Computed properties of NbGaF6 (P312)

The starting structure is a calculated one from the Alexandria database (agm005807118). Relaxed with PBEsol (VASP) in place of PBEsol (our DFT code), this cell has proportions that differ by 3%, so its geometry is uncertain.

We optimised the atoms and lattice with plane-wave PBEsol in our DFT code, keeping the symmetry. We then ran the hybrid HSE06 (our DFT code) on the result. For comparison we relaxed it with the machine-learned potential SevenNet-0 and r2SCAN (our DFT code).

Computing times, on virtual CPUs of a shared AMD EPYC server
Method | k-points | One run
PBEsol (our DFT code) | 5×5×5 | 14 s on 1 CPU
r2SCAN (our DFT code) | 5×5×5 | 19 s on 1 CPU
rMS-RPBEl (VASP) | 5×5×5 | not given
HSE06 (our DFT code) | 3×3×3 | 34 s on 1 CPU
HSE03 (VASP) | 3×3×3 | not given
SevenNet-0 | n/a | under 1 s on 1 CPU
One run is the wall time to compute the 8-atom cell from scratch, at fixed geometry with those k-points, plus any analysis of its bands, orbitals and charges, which differs between methods.

data_NbGaF6
_symmetry_space_group_name_H-M 'P312'
_symmetry_Int_Tables_number 149
_cell_length_a 5.617
_cell_length_b 5.617
_cell_length_c 5.452
_cell_angle_alpha 90
_cell_angle_beta 90
_cell_angle_gamma 120
loop_
_atom_site_label
_atom_site_fract_x
_atom_site_fract_y
_atom_site_fract_z
F1 0.0612 0.3869 0.2965
Ga1 0 0 0
Nb1 0.3333 0.6667 0.5

Nb has 6 F at 1.91 Å; Ga has 6 F at 2.59 Å.

Band gap (eV): PBEsol gives 3.19, HSE06 gives 4.16, r2SCAN gives 3.49
Formation energy (eV/atom): PBEsol gives −2.752, SevenNet-0 gives −2.659, r2SCAN gives −2.936
Volume per atom (Å³): PBEsol gives 18.62, SevenNet-0 gives 19.00, r2SCAN gives 17.65
Bulk modulus (GPa): PBEsol gives 9, r2SCAN gives 12
Harmonic-mean hole mass (m_e): PBEsol gives 1.38, r2SCAN gives 1.47
Mean electronic permittivity: PBEsol gives 2.52, r2SCAN gives 2.54
Shear modulus (GPa): PBEsol gives 3, r2SCAN gives 3

In PBEsol the gap is indirect; the valence edge is mainly Ga s and F p; the conduction edge is mainly Nb d. In VASP, PBEsol gives a volume per atom of 17.99 Å³. rMS-RPBEl in the program VASP disagrees on the volume per atom, giving 21.15 Å³.

At 0 K, PBEsol finds a vibration that is very soft or unstable, though PBEsol in the program VASP finds no imaginary vibration at the zone centre.